Orthorhombic Ca2GaPb from first principles

Ca2GaPb was built from Ca2GaSn (Amm2; itself made from CaSn by substitution) by replacing Sn by Pb.

The geometry is from PBEsol (VASP, 500 eV cutoff) under symmetry constraints. Single-point runs followed with r2SCAN (VASP). Values from the machine-learned potential PET-OMAD-S follow a separate relaxation.

Computing times, on virtual CPUs of a shared server
Method | k-points | One run
PBEsol (VASP) | 8×8×8 | 2.5 min on 1 CPU
r2SCAN (VASP) | 8×8×8 | 8.2 min on 1 CPU
PET-OMAD-S | n/a | under 1 s on 1 CPU
One run is the wall time to compute the 4-atom cell from scratch, at fixed geometry with those k-points, plus any analysis of its bands, orbitals and charges, which differs between methods.

The density of states is a broadened average over interpolated bands, and can be 20% or more from the value at the Fermi level itself. The Fermi velocity is from interpolated bands, which at times puts it 10 to 20% too low.

The crystal is orthorhombic (Amm2). Its primitive cell in fractional coordinates:
a, b, c = 4.385, 6.11, 6.11 Å; α, β, γ = 43.74°, 90°, 90°
Ca 0 0.1366 0.1366
Ca 0.5 0.8596 0.8596
Ga 0.5 0.5807 0.5807
Pb 0 0.423 0.423

Formation energy (eV/atom): PBEsol gives −0.522, PET-OMAD-S gives −0.523
Volume per atom (Å³): PBEsol gives 28.30, PET-OMAD-S gives 28.20
Bulk modulus (GPa): PET-OMAD-S gives 36
Density of states at E_F (states/eV per atom): PBEsol gives 0.33, r2SCAN gives 0.27
Mean Fermi velocity (10⁵ m/s): PBEsol gives 4.4, r2SCAN gives 5.0

It has no band gap in PBEsol, and the states at the Fermi level are mainly Ca d, Ga p and Pb p.

At 0 K, PET-OMAD-S finds no imaginary vibration in a supercell of 64 atoms.